Ni3Pd3C2 (C2)

Ni3Pd3C2 was built from Ni3C (R-3c) by replacing 50% of the Ni by Pd in an ordered pattern.

How was it computed?
We optimised the atoms and lattice with plane-wave r2SCAN in our DFT code, keeping the symmetry. For comparison we relaxed it with the hybrid HSE06 (our DFT code), PBEsol (our DFT code) and the machine-learned potential PET-OMat-S.

Computing times, on virtual CPUs of a shared AMD EPYC server
Method | k-points | One run
r2SCAN (our DFT code) | 10×10×10 | 4 min on 1 CPU
r2SCAN (VASP) | 10×10×10 | not given
PBEsol (our DFT code) | 10×10×10 | 2.7 min on 1 CPU
r2SCAN+rVV10 (our DFT code) | 10×10×10 | 2.3 min on 1 CPU
HSE06 (our DFT code) | 8×8×8 | 80 s on 8 CPUs
PET-OMat-S | n/a | under 1 s on 1 CPU
One run is the wall time to compute the 8-atom cell from scratch, at fixed geometry with those k-points, plus any analysis of its bands, orbitals and charges, which differs between methods.

The properties listed below are for a state with no moment on Ni. The formation energy's elemental references include diamond-cubic C. HSE06 tends to make a metal's bands too wide and its moments too large, so a GGA is often nearer to measurement. The density of states is a broadened average over interpolated bands, and can be 20% or more from the value at the Fermi level itself.

What does the calculation predict?
Property | Method and value
Formation energy (eV/atom) | r2SCAN gives 0.140, HSE06 gives 0.135, PBEsol gives 0.114, PET-OMat-S gives 0.128
Volume per atom (Å³) | r2SCAN gives 11.40, HSE06 gives 11.32, PBEsol gives 11.18, PET-OMat-S gives 11.62
Bulk modulus (GPa) | PET-OMat-S gives 174
Density of states within 0.4 eV of E_F (states/eV per atom) | r2SCAN gives 0.48, HSE06 gives 0.33, PBEsol gives 0.52

It has no band gap in r2SCAN, and the states at the Fermi level are mainly Ni d and Pd d. It has none in HSE06 either.

What is known of its stability?
At 0 K, PET-OMat-S finds no imaginary vibration in a supercell of 64 atoms. In r2SCAN it is unstable against its elements.

Where are the atoms?
The crystal is monoclinic, C2 (No. 5), with a = 8.429 Å, b = 4.800 Å, c = 5.327 Å, β = 122.2°. Its sites are C 4c (0.236, 0.259, 0.263); Ni 2a (0, 0.415, 0), 4c (0.173, 0.082, 0.507); Pd 2b (0, 0.565, 1/2), 4c (0.342, 0.419, 0.014).